Relaxed structures: Zn4S2SeTe

In Zn4S2SeTe, every Zn atom was replaced by Mg, Cd or Hg. Each began in the structure of Zn4S2SeTe, and the atoms and the lattice relaxed within its symmetry.

Zn4S2SeTe (R3m), relaxed in r2SCAN (our DFT code):
{"group": "R3m", "cell": {"a": 3.992, "c": 39.123}, "sites": [["S", "3a", 0, 0, 0.4329], ["S", "3a", 0, 0, 0.6889], ["Se", "3a", 0, 0, 0.9419], ["Te", "3a", 0, 0, 0.1868], ["Zn", "3a", 0, 0, 0.0047], ["Zn", "3a", 0, 0, 0.254], ["Zn", "3a", 0, 0, 0.4921], ["Zn", "3a", 0, 0, 0.7487]]}

Zn4S2SeTe (R3m), relaxed in PBEsol (our DFT code):
{"group": "R3m", "cell": {"a": 3.964, "c": 38.889}, "sites": [["S", "3a", 0, 0, 0.3112], ["S", "3a", 0, 0, 0.5672], ["Se", "3a", 0, 0, 0.058], ["Te", "3a", 0, 0, 0.8131], ["Zn", "3a", 0, 0, 0.2513], ["Zn", "3a", 0, 0, 0.508], ["Zn", "3a", 0, 0, 0.746], ["Zn", "3a", 0, 0, 0.9952]]}

Zn4S2SeTe (R3m), relaxed in vdW-DF3-opt2 (Quantum ESPRESSO):
{"group": "R3m", "cell": {"a": 3.992, "c": 39.15}, "sites": [["S", "3a", 0, 0, 0.3111], ["S", "3a", 0, 0, 0.5672], ["Se", "3a", 0, 0, 0.058], ["Te", "3a", 0, 0, 0.8131], ["Zn", "3a", 0, 0, 0.2513], ["Zn", "3a", 0, 0, 0.5081], ["Zn", "3a", 0, 0, 0.746], ["Zn", "3a", 0, 0, 0.9952]]}

Zn4S2SeTe (R3m), relaxed in LDA+U (VASP):
{"group": "R3m", "cell": {"a": 3.897, "c": 38.242}, "sites": [["S", "3a", 0, 0, 0.3111], ["S", "3a", 0, 0, 0.5674], ["Se", "3a", 0, 0, 0.0579], ["Te", "3a", 0, 0, 0.8131], ["Zn", "3a", 0, 0, 0.2514], ["Zn", "3a", 0, 0, 0.5083], ["Zn", "3a", 0, 0, 0.7458], ["Zn", "3a", 0, 0, 0.9951]]}

Zn4S2SeTe (R3m), relaxed in HSE06 (our DFT code):
{"group": "R3m", "cell": {"a": 4.014, "c": 39.378}, "sites": [["S", "3a", 0, 0, 0.433], ["S", "3a", 0, 0, 0.6889], ["Se", "3a", 0, 0, 0.9419], ["Te", "3a", 0, 0, 0.1868], ["Zn", "3a", 0, 0, 0.0046], ["Zn", "3a", 0, 0, 0.254], ["Zn", "3a", 0, 0, 0.4922], ["Zn", "3a", 0, 0, 0.7487]]}

Zn4S2SeTe (R3m), relaxed in LDA (CP2K):
{"group": "R3m", "cell": {"a": 3.933, "c": 38.564}, "sites": [["S", "3a", 0, 0, 0.4327], ["S", "3a", 0, 0, 0.6888], ["Se", "3a", 0, 0, 0.9421], ["Te", "3a", 0, 0, 0.1869], ["Zn", "3a", 0, 0, 0.0049], ["Zn", "3a", 0, 0, 0.2541], ["Zn", "3a", 0, 0, 0.4918], ["Zn", "3a", 0, 0, 0.7487]]}

Mg4S2SeTe (R3m), relaxed in r2SCAN (our DFT code):
{"group": "R3m", "cell": {"a": 4.187, "c": 41.265}, "sites": [["Mg", "3a", 0, 0, 0.0048], ["Mg", "3a", 0, 0, 0.2548], ["Mg", "3a", 0, 0, 0.4915], ["Mg", "3a", 0, 0, 0.7482], ["S", "3a", 0, 0, 0.4321], ["S", "3a", 0, 0, 0.6888], ["Se", "3a", 0, 0, 0.9425], ["Te", "3a", 0, 0, 0.1873]]}

Mg4S2SeTe (R3m), relaxed in PBEsol (our DFT code):
{"group": "R3m", "cell": {"a": 4.174, "c": 41.172}, "sites": [["Mg", "3a", 0, 0, 0.2518], ["Mg", "3a", 0, 0, 0.5087], ["Mg", "3a", 0, 0, 0.7452], ["Mg", "3a", 0, 0, 0.995], ["S", "3a", 0, 0, 0.3112], ["S", "3a", 0, 0, 0.5681], ["Se", "3a", 0, 0, 0.0574], ["Te", "3a", 0, 0, 0.8126]]}

Mg4S2SeTe (R3m), relaxed in vdW-DF3-opt2 (Quantum ESPRESSO):
{"group": "R3m", "cell": {"a": 4.187, "c": 41.285}, "sites": [["Mg", "3a", 0, 0, 0.2518], ["Mg", "3a", 0, 0, 0.5087], ["Mg", "3a", 0, 0, 0.7452], ["Mg", "3a", 0, 0, 0.995], ["S", "3a", 0, 0, 0.3112], ["S", "3a", 0, 0, 0.568], ["Se", "3a", 0, 0, 0.0575], ["Te", "3a", 0, 0, 0.8127]]}

Mg4S2SeTe (R3m), relaxed in LDA+U (VASP):
{"group": "R3m", "cell": {"a": 4.136, "c": 40.792}, "sites": [["Mg", "3a", 0, 0, 0.2518], ["Mg", "3a", 0, 0, 0.5088], ["Mg", "3a", 0, 0, 0.7451], ["Mg", "3a", 0, 0, 0.9949], ["S", "3a", 0, 0, 0.3112], ["S", "3a", 0, 0, 0.5682], ["Se", "3a", 0, 0, 0.0574], ["Te", "3a", 0, 0, 0.8126]]}

Mg4S2SeTe (R3m), relaxed in HSE06 (our DFT code):
{"group": "R3m", "cell": {"a": 4.186, "c": 41.289}, "sites": [["Mg", "3a", 0, 0, 0.2518], ["Mg", "3a", 0, 0, 0.5086], ["Mg", "3a", 0, 0, 0.7453], ["Mg", "3a", 0, 0, 0.9951], ["S", "3a", 0, 0, 0.3111], ["S", "3a", 0, 0, 0.5679], ["Se", "3a", 0, 0, 0.0575], ["Te", "3a", 0, 0, 0.8127]]}

Cd4S2SeTe (R3m), relaxed in r2SCAN (our DFT code):
{"group": "R3m", "cell": {"a": 4.318, "c": 42.408}, "sites": [["Cd", "3a", 0, 0, 0.0046], ["Cd", "3a", 0, 0, 0.2538], ["Cd", "3a", 0, 0, 0.4924], ["Cd", "3a", 0, 0, 0.7487], ["S", "3a", 0, 0, 0.4326], ["S", "3a", 0, 0, 0.6886], ["Se", "3a", 0, 0, 0.9419], ["Te", "3a", 0, 0, 0.1873]]}

Cd4S2SeTe (R3m), relaxed in PBEsol (our DFT code):
{"group": "R3m", "cell": {"a": 4.275, "c": 42.058}, "sites": [["Cd", "3a", 0, 0, 0.0047], ["Cd", "3a", 0, 0, 0.2538], ["Cd", "3a", 0, 0, 0.4923], ["Cd", "3a", 0, 0, 0.7487], ["S", "3a", 0, 0, 0.4327], ["S", "3a", 0, 0, 0.6886], ["Se", "3a", 0, 0, 0.9419], ["Te", "3a", 0, 0, 0.1873]]}

Cd4S2SeTe (R3m), relaxed in vdW-DF3-opt2 (Quantum ESPRESSO):
{"group": "R3m", "cell": {"a": 4.32, "c": 42.516}, "sites": [["Cd", "3a", 0, 0, 0.0047], ["Cd", "3a", 0, 0, 0.2539], ["Cd", "3a", 0, 0, 0.4921], ["Cd", "3a", 0, 0, 0.7487], ["S", "3a", 0, 0, 0.4326], ["S", "3a", 0, 0, 0.6886], ["Se", "3a", 0, 0, 0.942], ["Te", "3a", 0, 0, 0.1873]]}

Cd4S2SeTe (R3m), relaxed in LDA+U (VASP):
{"group": "R3m", "cell": {"a": 4.237, "c": 41.692}, "sites": [["Cd", "3a", 0, 0, 0.0047], ["Cd", "3a", 0, 0, 0.2538], ["Cd", "3a", 0, 0, 0.4922], ["Cd", "3a", 0, 0, 0.7487], ["S", "3a", 0, 0, 0.4326], ["S", "3a", 0, 0, 0.6885], ["Se", "3a", 0, 0, 0.942], ["Te", "3a", 0, 0, 0.1874]]}

Cd4S2SeTe (R3m), relaxed in HSE06 (our DFT code):
{"group": "R3m", "cell": {"a": 4.321, "c": 42.5}, "sites": [["Cd", "3a", 0, 0, 0.0045], ["Cd", "3a", 0, 0, 0.2537], ["Cd", "3a", 0, 0, 0.4925], ["Cd", "3a", 0, 0, 0.7487], ["S", "3a", 0, 0, 0.4329], ["S", "3a", 0, 0, 0.6886], ["Se", "3a", 0, 0, 0.9418], ["Te", "3a", 0, 0, 0.1872]]}

Hg4S2SeTe (R3m), relaxed in r2SCAN (our DFT code):
{"group": "R3m", "cell": {"a": 4.347, "c": 42.746}, "sites": [["Hg", "3a", 0, 0, 0.0046], ["Hg", "3a", 0, 0, 0.2533], ["Hg", "3a", 0, 0, 0.4924], ["Hg", "3a", 0, 0, 0.7489], ["S", "3a", 0, 0, 0.4331], ["S", "3a", 0, 0, 0.6886], ["Se", "3a", 0, 0, 0.9418], ["Te", "3a", 0, 0, 0.1873]]}

Hg4S2SeTe (R3m), relaxed in PBEsol (our DFT code):
{"group": "R3m", "cell": {"a": 4.305, "c": 42.427}, "sites": [["Hg", "3a", 0, 0, 0.0047], ["Hg", "3a", 0, 0, 0.2533], ["Hg", "3a", 0, 0, 0.4923], ["Hg", "3a", 0, 0, 0.7489], ["S", "3a", 0, 0, 0.433], ["S", "3a", 0, 0, 0.6886], ["Se", "3a", 0, 0, 0.9418], ["Te", "3a", 0, 0, 0.1874]]}

Hg4S2SeTe (R3m), relaxed in vdW-DF3-opt2 (Quantum ESPRESSO):
{"group": "R3m", "cell": {"a": 4.359, "c": 42.968}, "sites": [["Hg", "3a", 0, 0, 0.0047], ["Hg", "3a", 0, 0, 0.2535], ["Hg", "3a", 0, 0, 0.492], ["Hg", "3a", 0, 0, 0.7488], ["S", "3a", 0, 0, 0.4329], ["S", "3a", 0, 0, 0.6886], ["Se", "3a", 0, 0, 0.942], ["Te", "3a", 0, 0, 0.1874]]}

Hg4S2SeTe (R3m), relaxed in LDA+U (VASP):
{"group": "R3m", "cell": {"a": 4.272, "c": 42.083}, "sites": [["Hg", "3a", 0, 0, 0.0047], ["Hg", "3a", 0, 0, 0.2533], ["Hg", "3a", 0, 0, 0.4923], ["Hg", "3a", 0, 0, 0.7489], ["S", "3a", 0, 0, 0.4329], ["S", "3a", 0, 0, 0.6886], ["Se", "3a", 0, 0, 0.9419], ["Te", "3a", 0, 0, 0.1874]]}

Hg4S2SeTe (R3m), relaxed in HSE06 (our DFT code):
{"group": "R3m", "cell": {"a": 4.348, "c": 42.593}, "sites": [["Hg", "3a", 0, 0, 0.251], ["Hg", "3a", 0, 0, 0.5068], ["Hg", "3a", 0, 0, 0.7471], ["Hg", "3a", 0, 0, 0.9959], ["S", "3a", 0, 0, 0.3113], ["S", "3a", 0, 0, 0.5665], ["Se", "3a", 0, 0, 0.0585], ["Te", "3a", 0, 0, 0.8128]]}

Hg4S2SeTe (R3m), relaxed in LDA (CP2K):
{"group": "R3m", "cell": {"a": 4.274, "c": 42.109}, "sites": [["Hg", "3a", 0, 0, 0.0048], ["Hg", "3a", 0, 0, 0.2536], ["Hg", "3a", 0, 0, 0.492], ["Hg", "3a", 0, 0, 0.7489], ["S", "3a", 0, 0, 0.4328], ["S", "3a", 0, 0, 0.6886], ["Se", "3a", 0, 0, 0.942], ["Te", "3a", 0, 0, 0.1874]]}
